Tl3NbO4 (Imm2)

The starting structure is a calculated one, made by putting other elements into a structure from the Materials Project or the Crystallography Open Database and relaxing it with the learned potential PET-OMat.

r2SCAN: meta-GGA DFT, gave the structure
HSE06: hybrid DFT, at the r2SCAN geometry
PBEsol: plane-wave DFT, relaxed for itself
MACE-MPA-0: machine-learned potential, relaxed for itself

Computing times, on virtual CPUs of a shared AMD EPYC server
Method | k-points | One run
r2SCAN | 6×6×6 | 85 s on 1 CPU
PBEsol | 6×6×6 | 43 s on 1 CPU
r2SCAN (second run) | 6×6×6 | 2.1 min on 2 CPUs
HSE06 | 3×3×3 | 52 s on 1 CPU
RS-DDH | 3×3×3 | 69 s on 1 CPU
MACE-MPA-0 | n/a | under 1 s on 1 CPU
One run is the wall time to compute the 8-atom cell from scratch, at fixed geometry with those k-points, plus any analysis of its bands, orbitals and charges, which differs between methods. One run of RS-DDH leaves out the run for its permittivity.

Spin-orbit coupling is left out of the properties listed below, though the crystal holds Tl.

Property | Method and value
Band gap (eV) | r2SCAN gives 2.85, HSE06 gives 3.35, PBEsol gives 2.36
Formation energy (eV/atom) | r2SCAN gives −1.719, PBEsol gives −1.554, MACE-MPA-0 gives −1.667
Volume per atom (Å³) | r2SCAN gives 21.42, PBEsol gives 20.85, MACE-MPA-0 gives 24.06
Bulk modulus (GPa) | PBEsol gives 21, MACE-MPA-0 gives 22
Harmonic-mean electron mass (m_e) | r2SCAN gives 0.713, PBEsol gives 0.739
Harmonic-mean hole mass (m_e) | r2SCAN gives 1.00, PBEsol gives 0.91
Mean electronic permittivity | r2SCAN gives 4.75, PBEsol gives 5.28

In r2SCAN the gap is indirect; the valence edge is mainly O p and Tl s.

At 0 K, r2SCAN finds a vibration that is very soft or unstable.

The crystal is orthorhombic (Imm2). Its primitive cell in extended XYZ format, in Å:
8
Lattice="-3.0906 4.205 3.296 3.0906 -4.205 3.296 3.0906 4.205 -3.296" pbc="T T T"
O 1.506 0 1.95
O 1.584 4.205 -1.346
O 0 2.689 0.687
O 0 5.722 0.687
Nb 3.091 0 2.94
Tl 0 0 6.55
Tl 0 1.941 3.013
Tl 3.091 2.264 -0.283

Nb has 4 O at 1.84 to 1.87 Å.